Relaxed structures: TaMoS3Se

In TaMoS3Se, one S atom in 12 (site 1 of 3) was replaced by P or Cl. All runs used one cell of 24 atoms, in which the atoms and the lattice relaxed.

P substituting for S (site 1 of 3) in TaMoS3Se (P3m1), 1 in 12, relaxed in rev-vdW-DF2 (VASP):
{"group": "P3m1", "cell": {"a": 6.556, "c": 12.448}, "sites": [["Mo", "1c", "2/3", "1/3", 0.7464], ["Mo", "3d", 0.1666, 0.3332, 0.7459], ["P", "1c", "2/3", "1/3", 0.3864], ["S", "1a", 0, 0, 0.6228], ["S", "1a", 0, 0, 0.8692], ["S", "3d", 0.0005, 0.5002, 0.8693], ["S", "3d", 0.1662, 0.3325, 0.3844], ["S", "3d", 0.5004, 0.0009, 0.6229], ["Se", "1c", "2/3", "1/3", 0.1159], ["Se", "3d", 0.1666, 0.3332, 0.1172], ["Ta", "1a", 0, 0, 0.2592], ["Ta", "3d", 0.5018, 0.0037, 0.2604]]}

Cl substituting for S (site 1 of 3) in TaMoS3Se (P3m1), 1 in 12, relaxed in rev-vdW-DF2 (VASP):
{"group": "P3m1", "cell": {"a": 6.546, "c": 12.477}, "sites": [["Cl", "1c", "2/3", "1/3", 0.3848], ["Mo", "1c", "2/3", "1/3", 0.7476], ["Mo", "3d", 0.1666, 0.3333, 0.7478], ["S", "1a", 0, 0, 0.6247], ["S", "1a", 0, 0, 0.8708], ["S", "3d", 0.0005, 0.5002, 0.6247], ["S", "3d", 0.1648, 0.3297, 0.3838], ["S", "3d", 0.5002, 0.0004, 0.8708], ["Se", "1c", "2/3", "1/3", 0.1245], ["Se", "3d", 0.1667, 0.3334, 0.1138], ["Ta", "1a", 0, 0, 0.2557], ["Ta", "3d", 0.0183, 0.5091, 0.2565]]}
